Relaxed structures: Ru2Ni3Ag

In Ru2Ni3Ag, every Ni atom was replaced by Co, Ir or Pt. Each began in the structure of Ru2Ni3Ag, and the atoms and the lattice relaxed within its symmetry.

Ru2Ni3Ag (P4/mmm), relaxed in r2SCAN (our DFT code):
{"group": "P4/mmm", "cell": {"a": 2.621, "c": 11.013}, "sites": [["Ag", "1b", 0, 0, 0.5], ["Ni", "1c", 0.5, 0.5, 0], ["Ni", "2h", 0.5, 0.5, 0.3174], ["Ru", "2g", 0, 0, 0.1633]]}

Ru2Ni3Ag (P4/mmm), relaxed in r2SCAN-L (VASP):
{"group": "P4/mmm", "cell": {"a": 2.64, "c": 11.084}, "sites": [["Ag", "1b", 0, 0, 0.5], ["Ni", "1c", 0.5, 0.5, 0], ["Ni", "2h", 0.5, 0.5, 0.3176], ["Ru", "2g", 0, 0, 0.1631]]}

Ru2Ni3Ag (P4/mmm), relaxed in HSE06 (our DFT code):
{"group": "P4/mmm", "cell": {"a": 2.613, "c": 11.029}, "sites": [["Ag", "1b", 0, 0, 0.5], ["Ni", "1c", 0.5, 0.5, 0], ["Ni", "2h", 0.5, 0.5, 0.3156], ["Ru", "2g", 0, 0, 0.1627]]}

Ru2Co3Ag (P4/mmm), spin-polarized, relaxed in PBEsol (our DFT code) (doubtful):
{"group": "P4/mmm", "cell": {"a": 2.6, "c": 10.901}, "sites": [["Ag", "1b", 0, 0, 0.5], ["Co", "1c", 0.5, 0.5, 0], ["Co", "2h", 0.5, 0.5, 0.3159], ["Ru", "2g", 0, 0, 0.1653]]}

Ru2Co3Ag (P4/mmm), spin-polarized, relaxed in LDA (VASP):
{"group": "P4/mmm", "cell": {"a": 2.571, "c": 10.815}, "sites": [["Ag", "1b", 0, 0, 0.5], ["Co", "1c", 0.5, 0.5, 0], ["Co", "2h", 0.5, 0.5, 0.3164], ["Ru", "2g", 0, 0, 0.1659]]}

Ru2Co3Ag (P4/mmm), spin-polarized, relaxed in r2SCAN-L (VASP) (doubtful):
{"group": "P4/mmm", "cell": {"a": 2.66, "c": 10.998}, "sites": [["Ag", "1b", 0, 0, 0.5], ["Co", "1c", 0.5, 0.5, 0], ["Co", "2h", 0.5, 0.5, 0.3149], ["Ru", "2g", 0, 0, 0.1595]]}

Ru2Co3Ag (P4/mmm), spin-polarized, relaxed in HSE06 (our DFT code) (doubtful):
{"group": "P4/mmm", "cell": {"a": 2.776, "c": 10.864}, "sites": [["Ag", "1b", 0, 0, 0.5], ["Co", "1c", 0.5, 0.5, 0], ["Co", "2h", 0.5, 0.5, 0.3183], ["Ru", "2g", 0, 0, 0.1539]]}

Ru2Ir3Ag (P4/mmm), relaxed in PBEsol (our DFT code):
{"group": "P4/mmm", "cell": {"a": 2.703, "c": 11.687}, "sites": [["Ag", "1b", 0, 0, 0.5], ["Ir", "1c", 0.5, 0.5, 0], ["Ir", "2h", 0.5, 0.5, 0.3168], ["Ru", "2g", 0, 0, 0.1647]]}

Ru2Ir3Ag (P4/mmm), relaxed in LDA (VASP):
{"group": "P4/mmm", "cell": {"a": 2.692, "c": 11.615}, "sites": [["Ag", "1b", 0, 0, 0.5], ["Ir", "1c", 0.5, 0.5, 0], ["Ir", "2h", 0.5, 0.5, 0.3175], ["Ru", "2g", 0, 0, 0.165]]}

Ru2Ir3Ag (P4/mmm), relaxed in r2SCAN-L (VASP):
{"group": "P4/mmm", "cell": {"a": 2.735, "c": 11.871}, "sites": [["Ag", "1b", 0, 0, 0.5], ["Ir", "1c", 0.5, 0.5, 0], ["Ir", "2h", 0.5, 0.5, 0.3153], ["Ru", "2g", 0, 0, 0.1639]]}

Ru2Ir3Ag (P4/mmm), relaxed in HSE06 (our DFT code):
{"group": "P4/mmm", "cell": {"a": 2.699, "c": 11.752}, "sites": [["Ag", "1b", 0, 0, 0.5], ["Ir", "1c", 0.5, 0.5, 0], ["Ir", "2h", 0.5, 0.5, 0.3135], ["Ru", "2g", 0, 0, 0.1635]]}

Ru2Pt3Ag (P4/mmm), relaxed in PBEsol (our DFT code):
{"group": "P4/mmm", "cell": {"a": 2.721, "c": 11.892}, "sites": [["Ag", "1b", 0, 0, 0.5], ["Pt", "1c", 0.5, 0.5, 0], ["Pt", "2h", 0.5, 0.5, 0.3188], ["Ru", "2g", 0, 0, 0.1636]]}

Ru2Pt3Ag (P4/mmm), relaxed in LDA (VASP):
{"group": "P4/mmm", "cell": {"a": 2.707, "c": 11.809}, "sites": [["Ag", "1b", 0, 0, 0.5], ["Pt", "1c", 0.5, 0.5, 0], ["Pt", "2h", 0.5, 0.5, 0.3196], ["Ru", "2g", 0, 0, 0.1639]]}

Ru2Pt3Ag (P4/mmm), relaxed in r2SCAN-L (VASP):
{"group": "P4/mmm", "cell": {"a": 2.759, "c": 12.083}, "sites": [["Ag", "1b", 0, 0, 0.5], ["Pt", "1c", 0.5, 0.5, 0], ["Pt", "2h", 0.5, 0.5, 0.3177], ["Ru", "2g", 0, 0, 0.163]]}

Ru2Pt3Ag (P4/mmm), relaxed in HSE06 (our DFT code):
{"group": "P4/mmm", "cell": {"a": 2.717, "c": 12.06}, "sites": [["Ag", "1b", 0, 0, 0.5], ["Pt", "1c", 0.5, 0.5, 0], ["Pt", "2h", 0.5, 0.5, 0.3153], ["Ru", "2g", 0, 0, 0.1641]]}

Ru2Pt3Ag (P4/mmm), held on the lattice of Ru2Ni3Ag, relaxed in r2SCAN (our DFT code):
{"group": "P4/mmm", "cell": {"a": 2.621, "c": 11.015}, "sites": [["Ag", "1b", 0, 0, 0.5], ["Pt", "1c", 0.5, 0.5, 0], ["Pt", "2h", 0.5, 0.5, 0.3259], ["Ru", "2g", 0, 0, 0.1658]]}

Ru2Pt3Ag (P4/mmm), held on the lattice of Ru2Ni3Ag, relaxed in PBEsol (our DFT code):
{"group": "P4/mmm", "cell": {"a": 2.608, "c": 10.961}, "sites": [["Ag", "1b", 0, 0, 0.5], ["Pt", "1c", 0.5, 0.5, 0], ["Pt", "2h", 0.5, 0.5, 0.3263], ["Ru", "2g", 0, 0, 0.1658]]}

Ru2Pt3Ag (P4/mmm), held on the lattice of Ru2Ni3Ag, relaxed in LDA (VASP):
{"group": "P4/mmm", "cell": {"a": 2.585, "c": 10.857}, "sites": [["Ag", "1b", 0, 0, 0.5], ["Pt", "1c", 0.5, 0.5, 0], ["Pt", "2h", 0.5, 0.5, 0.3269], ["Ru", "2g", 0, 0, 0.166]]}

Ru2Pt3Ag (P4/mmm), held on the lattice of Ru2Ni3Ag, relaxed in r2SCAN-L (VASP):
{"group": "P4/mmm", "cell": {"a": 2.64, "c": 11.084}, "sites": [["Ag", "1b", 0, 0, 0.5], ["Pt", "1c", 0.5, 0.5, 0], ["Pt", "2h", 0.5, 0.5, 0.326], ["Ru", "2g", 0, 0, 0.1656]]}

Ru2Pt3Ag (P4/mmm), held on the lattice of Ru2Ni3Ag, relaxed in HSE06 (our DFT code):
{"group": "P4/mmm", "cell": {"a": 2.613, "c": 11.03}, "sites": [["Ag", "1b", 0, 0, 0.5], ["Pt", "1c", 0.5, 0.5, 0], ["Pt", "2h", 0.5, 0.5, 0.3248], ["Ru", "2g", 0, 0, 0.1664]]}
